Relaxed structures: Sc2ZnAl

In Sc2ZnAl, every Al atom was replaced by Ga, Ag or In. Each began in the structure of Sc2ZnAl, and the atoms and the lattice relaxed within its symmetry.

Sc2ZnAl (Fm-3m), relaxed in r2SCAN (our DFT code):
{"group": "Fm-3m", "cell": {"a": 6.716}, "sites": [["Al", "4b", 0, 0, 0.5], ["Sc", "8c", 0.25, 0.25, 0.25], ["Zn", "4a", 0, 0, 0]]}

Sc2ZnAl (Fm-3m), relaxed in SOGGA (VASP):
{"group": "Fm-3m", "cell": {"a": 6.654}, "sites": [["Al", "4b", 0, 0, 0.5], ["Sc", "8c", 0.25, 0.25, 0.25], ["Zn", "4a", 0, 0, 0]]}

Sc2ZnAl (Fm-3m), relaxed in rVV10 (VASP):
{"group": "Fm-3m", "cell": {"a": 6.736}, "sites": [["Al", "4b", 0, 0, 0.5], ["Sc", "8c", 0.25, 0.25, 0.25], ["Zn", "4a", 0, 0, 0]]}

Sc2ZnAl (Fm-3m), relaxed in LAK (VASP):
{"group": "Fm-3m", "cell": {"a": 6.78}, "sites": [["Al", "4b", 0, 0, 0.5], ["Sc", "8c", 0.25, 0.25, 0.25], ["Zn", "4a", 0, 0, 0]]}

Sc2ZnAl (Fm-3m), relaxed in HSE06 (our DFT code):
{"group": "Fm-3m", "cell": {"a": 6.736}, "sites": [["Al", "4b", 0, 0, 0.5], ["Sc", "8c", 0.25, 0.25, 0.25], ["Zn", "4a", 0, 0, 0]]}

Sc2ZnAl (Fm-3m), relaxed in HSEsol (our DFT code):
{"group": "Fm-3m", "cell": {"a": 6.674}, "sites": [["Al", "4b", 0, 0, 0.5], ["Sc", "8c", 0.25, 0.25, 0.25], ["Zn", "4a", 0, 0, 0]]}

Sc2ZnGa (Fm-3m), relaxed in SOGGA (VASP):
{"group": "Fm-3m", "cell": {"a": 6.59}, "sites": [["Ga", "4b", 0, 0, 0.5], ["Sc", "8c", 0.25, 0.25, 0.25], ["Zn", "4a", 0, 0, 0]]}

Sc2ZnGa (Fm-3m), relaxed in rVV10 (VASP):
{"group": "Fm-3m", "cell": {"a": 6.707}, "sites": [["Ga", "4b", 0, 0, 0.5], ["Sc", "8c", 0.25, 0.25, 0.25], ["Zn", "4a", 0, 0, 0]]}

Sc2ZnGa (Fm-3m), relaxed in LAK (VASP):
{"group": "Fm-3m", "cell": {"a": 6.75}, "sites": [["Ga", "4b", 0, 0, 0.5], ["Sc", "8c", 0.25, 0.25, 0.25], ["Zn", "4a", 0, 0, 0]]}

Sc2ZnGa (Fm-3m), relaxed in HSE06 (our DFT code):
{"group": "Fm-3m", "cell": {"a": 6.686}, "sites": [["Ga", "4b", 0, 0, 0.5], ["Sc", "8c", 0.25, 0.25, 0.25], ["Zn", "4a", 0, 0, 0]]}

Sc2ZnGa (Fm-3m), relaxed in HSEsol (our DFT code):
{"group": "Fm-3m", "cell": {"a": 6.615}, "sites": [["Ga", "4b", 0, 0, 0.5], ["Sc", "8c", 0.25, 0.25, 0.25], ["Zn", "4a", 0, 0, 0]]}

Sc2ZnAg (Fm-3m), relaxed in r2SCAN (our DFT code):
{"group": "Fm-3m", "cell": {"a": 6.757}, "sites": [["Ag", "4b", 0, 0, 0.5], ["Sc", "8c", 0.25, 0.25, 0.25], ["Zn", "4a", 0, 0, 0]]}

Sc2ZnAg (Fm-3m), relaxed in PBEsol (our DFT code):
{"group": "Fm-3m", "cell": {"a": 6.696}, "sites": [["Ag", "4b", 0, 0, 0.5], ["Sc", "8c", 0.25, 0.25, 0.25], ["Zn", "4a", 0, 0, 0]]}

Sc2ZnAg (Fm-3m), relaxed in SOGGA (VASP):
{"group": "Fm-3m", "cell": {"a": 6.685}, "sites": [["Ag", "4b", 0, 0, 0.5], ["Sc", "8c", 0.25, 0.25, 0.25], ["Zn", "4a", 0, 0, 0]]}

Sc2ZnAg (Fm-3m), relaxed in rVV10 (VASP):
{"group": "Fm-3m", "cell": {"a": 6.809}, "sites": [["Ag", "4b", 0, 0, 0.5], ["Sc", "8c", 0.25, 0.25, 0.25], ["Zn", "4a", 0, 0, 0]]}

Sc2ZnAg (Fm-3m), relaxed in LAK (VASP):
{"group": "Fm-3m", "cell": {"a": 6.87}, "sites": [["Ag", "4b", 0, 0, 0.5], ["Sc", "8c", 0.25, 0.25, 0.25], ["Zn", "4a", 0, 0, 0]]}

Sc2ZnAg (Fm-3m), relaxed in HSE06 (our DFT code):
{"group": "Fm-3m", "cell": {"a": 6.798}, "sites": [["Ag", "4b", 0, 0, 0.5], ["Sc", "8c", 0.25, 0.25, 0.25], ["Zn", "4a", 0, 0, 0]]}

Sc2ZnAg (Fm-3m), relaxed in HSEsol (our DFT code):
{"group": "Fm-3m", "cell": {"a": 6.723}, "sites": [["Ag", "4b", 0, 0, 0.5], ["Sc", "8c", 0.25, 0.25, 0.25], ["Zn", "4a", 0, 0, 0]]}

Sc2ZnIn (Fm-3m), relaxed in r2SCAN (our DFT code):
{"group": "Fm-3m", "cell": {"a": 6.894}, "sites": [["In", "4b", 0, 0, 0.5], ["Sc", "8c", 0.25, 0.25, 0.25], ["Zn", "4a", 0, 0, 0]]}

Sc2ZnIn (Fm-3m), relaxed in PBEsol (our DFT code):
{"group": "Fm-3m", "cell": {"a": 6.827}, "sites": [["In", "4b", 0, 0, 0.5], ["Sc", "8c", 0.25, 0.25, 0.25], ["Zn", "4a", 0, 0, 0]]}

Sc2ZnIn (Fm-3m), relaxed in SOGGA (VASP):
{"group": "Fm-3m", "cell": {"a": 6.817}, "sites": [["In", "4b", 0, 0, 0.5], ["Sc", "8c", 0.25, 0.25, 0.25], ["Zn", "4a", 0, 0, 0]]}

Sc2ZnIn (Fm-3m), relaxed in rVV10 (VASP):
{"group": "Fm-3m", "cell": {"a": 6.939}, "sites": [["In", "4b", 0, 0, 0.5], ["Sc", "8c", 0.25, 0.25, 0.25], ["Zn", "4a", 0, 0, 0]]}

Sc2ZnIn (Fm-3m), relaxed in LAK (VASP):
{"group": "Fm-3m", "cell": {"a": 7.009}, "sites": [["In", "4b", 0, 0, 0.5], ["Sc", "8c", 0.25, 0.25, 0.25], ["Zn", "4a", 0, 0, 0]]}

Sc2ZnIn (Fm-3m), relaxed in HSE06 (our DFT code):
{"group": "Fm-3m", "cell": {"a": 6.916}, "sites": [["In", "4b", 0, 0, 0.5], ["Sc", "8c", 0.25, 0.25, 0.25], ["Zn", "4a", 0, 0, 0]]}

Sc2ZnIn (Fm-3m), relaxed in HSEsol (our DFT code):
{"group": "Fm-3m", "cell": {"a": 6.841}, "sites": [["In", "4b", 0, 0, 0.5], ["Sc", "8c", 0.25, 0.25, 0.25], ["Zn", "4a", 0, 0, 0]]}

Sc2ZnIn (Fm-3m), held on the lattice of Sc2ZnAl, relaxed in r2SCAN (our DFT code):
{"group": "Fm-3m", "cell": {"a": 6.716}, "sites": [["In", "4b", 0, 0, 0.5], ["Sc", "8c", 0.25, 0.25, 0.25], ["Zn", "4a", 0, 0, 0]]}

Sc2ZnIn (Fm-3m), held on the lattice of Sc2ZnAl, relaxed in PBEsol (our DFT code):
{"group": "Fm-3m", "cell": {"a": 6.66}, "sites": [["In", "4b", 0, 0, 0.5], ["Sc", "8c", 0.25, 0.25, 0.25], ["Zn", "4a", 0, 0, 0]]}

Sc2ZnIn (Fm-3m), held on the lattice of Sc2ZnAl, relaxed in SOGGA (VASP):
{"group": "Fm-3m", "cell": {"a": 6.654}, "sites": [["In", "4b", 0, 0, 0.5], ["Sc", "8c", 0.25, 0.25, 0.25], ["Zn", "4a", 0, 0, 0]]}

Sc2ZnIn (Fm-3m), held on the lattice of Sc2ZnAl, relaxed in rVV10 (VASP):
{"group": "Fm-3m", "cell": {"a": 6.736}, "sites": [["In", "4b", 0, 0, 0.5], ["Sc", "8c", 0.25, 0.25, 0.25], ["Zn", "4a", 0, 0, 0]]}

Sc2ZnIn (Fm-3m), held on the lattice of Sc2ZnAl, relaxed in LAK (VASP):
{"group": "Fm-3m", "cell": {"a": 6.78}, "sites": [["In", "4b", 0, 0, 0.5], ["Sc", "8c", 0.25, 0.25, 0.25], ["Zn", "4a", 0, 0, 0]]}

Sc2ZnIn (Fm-3m), held on the lattice of Sc2ZnAl, relaxed in HSE06 (our DFT code):
{"group": "Fm-3m", "cell": {"a": 6.736}, "sites": [["In", "4b", 0, 0, 0.5], ["Sc", "8c", 0.25, 0.25, 0.25], ["Zn", "4a", 0, 0, 0]]}

Sc2ZnIn (Fm-3m), held on the lattice of Sc2ZnAl, relaxed in HSEsol (our DFT code):
{"group": "Fm-3m", "cell": {"a": 6.674}, "sites": [["In", "4b", 0, 0, 0.5], ["Sc", "8c", 0.25, 0.25, 0.25], ["Zn", "4a", 0, 0, 0]]}
